Ti4SnSiN2 (P-6m2)

The starting structure is a calculated one from the Open Quantum Materials Database.

How was it computed?
The geometry is from r2SCAN (our DFT code, 500 eV cutoff) under symmetry constraints. Single-point runs followed with RPA@r2SCAN (VASP). Values from the hybrid HSE06 (our DFT code) and PBEsol (our DFT code) follow a separate relaxation.

Computing times, on virtual CPUs of a shared AMD EPYC server
Method | k-points | One run
r2SCAN (our DFT code) | 14×14×3 | 37 s on 1 CPU
PBEsol (our DFT code) | 14×14×3 | 22 s on 1 CPU
r2SCAN+SOC (our DFT code) | 14×14×3 | 84 s on 1 CPU
HSE06 (our DFT code) | 11×11×3 | 44 s on 4 CPUs
RPA@r2SCAN (VASP) | n/a | not given
PBEsol+DMFT (w2dynamics) | 18×18×4 | not given
One run is the wall time to compute the 8-atom cell from scratch, at fixed geometry with those k-points, plus any analysis of its bands, orbitals and charges, which differs between methods. The RPA's time for a cell covers about twenty starts of its program, on the primitive cell and several k-meshes, which count as one run. DMFT's k-points and times are for primitive cells, which can have fewer atoms, and one run covers its bands and all the iterations of its loop.

The RPA's numerical error is about 5 meV per atom in a crystal with a clear gap and 15 in one without, or at times three times that, so it doesn't resolve smaller differences. HSE06 tends to make a metal's bands too wide and its moments too large, so a GGA is often nearer to measurement. The density of states is a broadened average over interpolated bands, and can be 20% or more from the value at the Fermi level itself.

Where are the atoms?
The crystal is hexagonal (P-6m2). Its primitive cell in extended XYZ format, in Å:
8
Lattice="3.047 0 0 -1.5235 2.6388 0 0 0 13.2201" pbc="T T T"
N 1.523 0.88 3.456
N 1.523 0.88 9.764
Si 0 1.759 6.61
Ti 0 0 4.615
Ti 0 0 8.605
Ti 0 1.759 2.321
Ti 0 1.759 10.9
Sn 0 0 0

What is known of its stability?
At 0 K, PBEsol finds no imaginary vibration at the zone centre.

What does the calculation predict?
Property | r2SCAN | HSE06 | PBEsol | RPA@r2SCAN
Formation energy (eV/atom) | −1.226 | −1.187 | −1.286 | −1.130
Volume per atom (Å³) | 13.29 | 13.05 | 13.03 | n/a
Bulk modulus (GPa) | 170 | 184 | 172 | n/a
Density of states at E_F (states/eV per atom) | 0.54 | 0.41 | 0.57 | n/a
Shear modulus (GPa) | 95 | 91 | 93 | n/a
Debye temperature from elasticity (K) | 569 | 557 | 563 | n/a
Highest phonon at Γ (cm⁻¹) | n/a | 575 | 588 | n/a

It has no band gap in r2SCAN, and the states at the Fermi level are mainly Ti d. It has none in HSE06 either. Dynamical mean-field theory (PBEsol+DMFT in w2dynamics; U = 4.6 eV and J = 0.57 eV on Ti d; a static U of 6 eV on N p) describes the paramagnet at 600 K. Such results depend on U and J, and some true Mott insulators stay metals. The paramagnet is a Fermi liquid. It has a mass enhancement of 1.2 and no large unscreened d moment.